Relaxed structures: SnGe2

In SnGe2, every Sn atom was replaced by Si or Pb. Each began in the structure of SnGe2, and the atoms and the lattice relaxed within its symmetry.

SnGe2 (Imm2), relaxed in vdW-DF3-opt1 (Quantum ESPRESSO):
{"group": "Imm2", "cell": {"a": 4.203, "b": 12.612, "c": 5.955}, "sites": [["Ge", "2a", 0, 0, 0.9767], ["Ge", "2b", 0, 0.5, 0.2494], ["Ge", "4d", 0, 0.3414, 0.0121], ["Sn", "4d", 0, 0.1649, 0.2498]]}

SnGe2 (Imm2), relaxed in optB88-vdW (VASP):
{"group": "Imm2", "cell": {"a": 4.299, "b": 12.904, "c": 6.093}, "sites": [["Ge", "2a", 0, 0, 0.7507], ["Ge", "2b", 0, 0.5, 0.0213], ["Ge", "4d", 0, 0.1592, 0.9888], ["Sn", "4d", 0, 0.3349, 0.7502]]}

SnGe2 (Imm2), relaxed in r2SCAN+SOC (our DFT code):
{"group": "Imm2", "cell": {"a": 4.223, "b": 12.676, "c": 5.985}, "sites": [["Ge", "2a", 0, 0, 0.9773], ["Ge", "2b", 0, 0.5, 0.249], ["Ge", "4d", 0, 0.3412, 0.0119], ["Sn", "4d", 0, 0.165, 0.25]]}

SnGe2 (Imm2), relaxed in HSE06 (our DFT code):
{"group": "Imm2", "cell": {"a": 4.226, "b": 12.683, "c": 5.988}, "sites": [["Ge", "2a", 0, 0, 0.2492], ["Ge", "2b", 0, 0.5, 0.9778], ["Ge", "4d", 0, 0.1589, 0.0115], ["Sn", "4d", 0, 0.3349, 0.25]]}

SiGe2 (Imm2), relaxed in HSE06 (our DFT code):
{"group": "Imm2", "cell": {"a": 3.956, "b": 11.866, "c": 5.594}, "sites": [["Ge", "2a", 0, 0, 0.0076], ["Ge", "2b", 0, 0.5, 0.2499], ["Ge", "4d", 0, 0.3307, 0.9962], ["Si", "4d", 0, 0.1671, 0.2501]]}

PbGe2 (Imm2), relaxed in PBEsol (our DFT code):
{"group": "Imm2", "cell": {"a": 4.297, "b": 12.916, "c": 6.149}, "sites": [["Ge", "2a", 0, 0, 0.9678], ["Ge", "2b", 0, 0.5, 0.2499], ["Ge", "4d", 0, 0.3445, 0.0174], ["Pb", "4d", 0, 0.1643, 0.2488]]}

PbGe2 (Imm2), relaxed in vdW-DF3-opt1 (Quantum ESPRESSO):
{"group": "Imm2", "cell": {"a": 4.281, "b": 12.877, "c": 6.129}, "sites": [["Ge", "2a", 0, 0, 0.2498], ["Ge", "2b", 0, 0.5, 0.9676], ["Ge", "4d", 0, 0.1552, 0.0177], ["Pb", "4d", 0, 0.3357, 0.2486]]}

PbGe2 (Imm2), relaxed in optB88-vdW (VASP):
{"group": "Imm2", "cell": {"a": 4.389, "b": 13.198, "c": 6.288}, "sites": [["Ge", "2a", 0, 0, 0.2499], ["Ge", "2b", 0, 0.5, 0.9684], ["Ge", "4d", 0, 0.1554, 0.0172], ["Pb", "4d", 0, 0.3355, 0.2487]]}

PbGe2 (Imm2), relaxed in r2SCAN+SOC (our DFT code):
{"group": "Imm2", "cell": {"a": 4.306, "b": 12.942, "c": 6.14}, "sites": [["Ge", "2a", 0, 0, 0.0314], ["Ge", "2b", 0, 0.5, 0.7509], ["Ge", "4d", 0, 0.3443, 0.9832], ["Pb", "4d", 0, 0.1643, 0.7506]]}

PbGe2 (Imm2), relaxed in HSE06 (our DFT code):
{"group": "Imm2", "cell": {"a": 4.303, "b": 12.955, "c": 6.143}, "sites": [["Ge", "2a", 0, 0, 0.9697], ["Ge", "2b", 0, 0.5, 0.2488], ["Ge", "4d", 0, 0.344, 0.0166], ["Pb", "4d", 0, 0.1644, 0.2492]]}

PbGe2 (Imm2), held on the lattice of SnGe2, relaxed in r2SCAN (our DFT code):
{"group": "Imm2", "cell": {"a": 4.225, "b": 12.678, "c": 5.985}, "sites": [["Ge", "2a", 0, 0, 0.7496], ["Ge", "2b", 0, 0.5, 0.0322], ["Ge", "4d", 0, 0.1554, 0.9828], ["Pb", "4d", 0, 0.3356, 0.7513]]}

PbGe2 (Imm2), held on the lattice of SnGe2, relaxed in PBEsol (our DFT code):
{"group": "Imm2", "cell": {"a": 4.218, "b": 12.657, "c": 5.977}, "sites": [["Ge", "2a", 0, 0, 0.7486], ["Ge", "2b", 0, 0.5, 0.0325], ["Ge", "4d", 0, 0.1554, 0.9827], ["Pb", "4d", 0, 0.3356, 0.7517]]}

PbGe2 (Imm2), held on the lattice of SnGe2, relaxed in optB88-vdW (VASP):
{"group": "Imm2", "cell": {"a": 4.299, "b": 12.904, "c": 6.093}, "sites": [["Ge", "2a", 0, 0, 0.2518], ["Ge", "2b", 0, 0.5, 0.9683], ["Ge", "4d", 0, 0.1552, 0.0169], ["Pb", "4d", 0, 0.3353, 0.2481]]}

PbGe2 (Imm2), held on the lattice of SnGe2, relaxed in HSE06 (our DFT code):
{"group": "Imm2", "cell": {"a": 4.226, "b": 12.683, "c": 5.988}, "sites": [["Ge", "2a", 0, 0, 0.0307], ["Ge", "2b", 0, 0.5, 0.7496], ["Ge", "4d", 0, 0.3441, 0.9838], ["Pb", "4d", 0, 0.1645, 0.7511]]}
